Relaxed structures: Sn2GeSiO8

In Sn2GeSiO8, every Ge atom was replaced by C, Hf or Pb. Each began in the structure of Sn2GeSiO8, and the atoms and the lattice relaxed within its symmetry.

Sn2HfSiO8 (C2), relaxed in PBE (VASP):
{"group": "C2", "cell": {"a": 7.931, "b": 7.889, "c": 8.004, "beta": 90.61}, "sites": [["Hf", "2b", 0, 0.8109, 0.5], ["O", "4c", 0.0434, 0.6818, 0.7027], ["O", "4c", 0.0441, 0.3063, 0.8365], ["O", "4c", 0.1624, 0.0668, 0.0425], ["O", "4c", 0.1925, 0.9487, 0.435], ["Si", "2a", 0, 0.1889, 0], ["Sn", "4c", 0.1897, 0.4964, 0.7726]]}

Sn2HfSiO8 (C2), held on the lattice of Sn2GeSiO8, relaxed in PBE (VASP):
{"group": "C2", "cell": {"a": 7.41, "b": 7.381, "c": 7.71, "beta": 90.26}, "sites": [["Hf", "2b", 0, 0.8353, 0.5], ["O", "4c", 0.0133, 0.7053, 0.7203], ["O", "4c", 0.0176, 0.2836, 0.8229], ["O", "4c", 0.1798, 0.0333, 0.024], ["O", "4c", 0.2147, 0.9827, 0.4554], ["Si", "2a", 0, 0.1606, 0], ["Sn", "4c", 0.1664, 0.4972, 0.7714]]}
